Relaxed structures: NaMgCuF6

In NaMgCuF6, every Cu atom was replaced by Ag or Au. Each began in the structure of NaMgCuF6, and the atoms and the lattice relaxed within its symmetry.

NaMgCuF6 (P312), spin-polarized, relaxed in LDA (VASP):
{"group": "P312", "cell": {"a": 5.052, "c": 4.677}, "sites": [["Cu", "1d", "1/3", "2/3", 0.5], ["F", "6l", 0.0109, 0.367, 0.2786], ["Mg", "1f", "2/3", "1/3", 0.5], ["Na", "1a", 0, 0, 0]]}

NaMgCuF6 (P312), spin-polarized, relaxed in SCAN (VASP):
{"group": "P312", "cell": {"a": 5.09, "c": 4.768}, "sites": [["Cu", "1d", "1/3", "2/3", 0.5], ["F", "6l", 0.0122, 0.3682, 0.2823], ["Mg", "1f", "2/3", "1/3", 0.5], ["Na", "1a", 0, 0, 0]]}

NaMgCuF6 (P312), spin-polarized, relaxed in HISS (our DFT code):
{"group": "P312", "cell": {"a": 5.112, "c": 4.938}, "sites": [["Cu", "1d", "1/3", "2/3", 0.5], ["F", "6l", 0.0164, 0.3725, 0.2914], ["Mg", "1f", "2/3", "1/3", 0.5], ["Na", "1a", 0, 0, 0]]}

NaMgCuF6 (P312), spin-polarized, relaxed in vdW-DF-C09 (SIESTA):
{"group": "P312", "cell": {"a": 5.185, "c": 4.809}, "sites": [["Cu", "1d", "1/3", "2/3", 0.5], ["F", "6l", 0.0118, 0.3691, 0.2793], ["Mg", "1f", "2/3", "1/3", 0.5], ["Na", "1a", 0, 0, 0]]}

NaMgAgF6 (P312), relaxed in PBEsol (our DFT code):
{"group": "P312", "cell": {"a": 5.377, "c": 4.848}, "sites": [["Ag", "1d", "1/3", "2/3", 0.5], ["F", "6l", 0.3643, 0.0128, 0.2761], ["Mg", "1f", "2/3", "1/3", 0.5], ["Na", "1a", 0, 0, 0]]}

NaMgAgF6 (P312), relaxed in LDA (VASP):
{"group": "P312", "cell": {"a": 5.314, "c": 4.475}, "sites": [["Ag", "1d", "1/3", "2/3", 0.5], ["F", "6l", 0.363, 0.0139, 0.2641], ["Mg", "1f", "2/3", "1/3", 0.5], ["Na", "1a", 0, 0, 0]]}

NaMgAgF6 (P312), relaxed in SCAN (VASP):
{"group": "P312", "cell": {"a": 5.351, "c": 4.646}, "sites": [["Ag", "1d", "1/3", "2/3", 0.5], ["F", "6l", 0.3631, 0.0151, 0.2698], ["Mg", "1f", "2/3", "1/3", 0.5], ["Na", "1a", 0, 0, 0]]}

NaMgAgF6 (P312), relaxed in HSE06 (our DFT code):
{"group": "P312", "cell": {"a": 5.385, "c": 4.887}, "sites": [["Ag", "1d", "1/3", "2/3", 0.5], ["F", "6l", 0.3651, 0.0126, 0.2793], ["Mg", "1f", "2/3", "1/3", 0.5], ["Na", "1a", 0, 0, 0]]}

NaMgAuF6 (P312), relaxed in PBEsol (our DFT code) (doubtful: two programs disagree under PBEsol):
{"group": "P312", "cell": {"a": 5.439, "c": 4.81}, "sites": [["Au", "1d", "1/3", "2/3", 0.5], ["F", "6l", 0.3636, 0.0174, 0.2754], ["Mg", "1f", "2/3", "1/3", 0.5], ["Na", "1a", 0, 0, 0]]}

NaMgAuF6 (P312), relaxed in LDA (VASP):
{"group": "P312", "cell": {"a": 5.394, "c": 4.413}, "sites": [["Au", "1d", "1/3", "2/3", 0.5], ["F", "6l", 0.3626, 0.0193, 0.2626], ["Mg", "1f", "2/3", "1/3", 0.5], ["Na", "1a", 0, 0, 0]]}

NaMgAuF6 (P312), relaxed in SCAN (VASP):
{"group": "P312", "cell": {"a": 5.417, "c": 4.598}, "sites": [["Au", "1d", "1/3", "2/3", 0.5], ["F", "6l", 0.3627, 0.0197, 0.2688], ["Mg", "1f", "2/3", "1/3", 0.5], ["Na", "1a", 0, 0, 0]]}

NaMgAuF6 (P312), relaxed in HSE06 (our DFT code):
{"group": "P312", "cell": {"a": 5.446, "c": 4.851}, "sites": [["Au", "1d", "1/3", "2/3", 0.5], ["F", "6l", 0.3644, 0.0169, 0.2789], ["Mg", "1f", "2/3", "1/3", 0.5], ["Na", "1a", 0, 0, 0]]}

NaMgAuF6 (P312), relaxed in vdW-DF-C09 (SIESTA):
{"group": "P312", "cell": {"a": 5.522, "c": 4.579}, "sites": [["Au", "1d", "1/3", "2/3", 0.5], ["F", "6l", 0.3633, 0.018, 0.2646], ["Mg", "1f", "2/3", "1/3", 0.5], ["Na", "1a", 0, 0, 0]]}

NaMgAgF6 (P312), held on the lattice of NaMgCuF6, relaxed in r2SCAN (our DFT code):
{"group": "P312", "cell": {"a": 5.11, "c": 4.857}, "sites": [["Ag", "1d", "1/3", "2/3", 0.5], ["F", "6l", 0.3592, 0.0171, 0.2679], ["Mg", "1f", "2/3", "1/3", 0.5], ["Na", "1a", 0, 0, 0]]}

NaMgAgF6 (P312), held on the lattice of NaMgCuF6, relaxed in PBEsol (our DFT code):
{"group": "P312", "cell": {"a": 5.131, "c": 4.954}, "sites": [["Ag", "1d", "1/3", "2/3", 0.5], ["F", "6l", 0.3598, 0.0155, 0.2714], ["Mg", "1f", "2/3", "1/3", 0.5], ["Na", "1a", 0, 0, 0]]}

NaMgAgF6 (P312), held on the lattice of NaMgCuF6, relaxed in LDA (VASP):
{"group": "P312", "cell": {"a": 5.052, "c": 4.678}, "sites": [["Ag", "1d", "1/3", "2/3", 0.5], ["F", "6l", 0.3602, 0.017, 0.2615], ["Mg", "1f", "2/3", "1/3", 0.5], ["Na", "1a", 0, 0, 0]]}

NaMgAgF6 (P312), held on the lattice of NaMgCuF6, relaxed in SCAN (VASP):
{"group": "P312", "cell": {"a": 5.09, "c": 4.768}, "sites": [["Ag", "1d", "1/3", "2/3", 0.5], ["F", "6l", 0.3592, 0.018, 0.2652], ["Mg", "1f", "2/3", "1/3", 0.5], ["Na", "1a", 0, 0, 0]]}

NaMgAgF6 (P312), held on the lattice of NaMgCuF6, relaxed in HSE06 (our DFT code):
{"group": "P312", "cell": {"a": 5.131, "c": 4.96}, "sites": [["Ag", "1d", "1/3", "2/3", 0.5], ["F", "6l", 0.3601, 0.0153, 0.2737], ["Mg", "1f", "2/3", "1/3", 0.5], ["Na", "1a", 0, 0, 0]]}
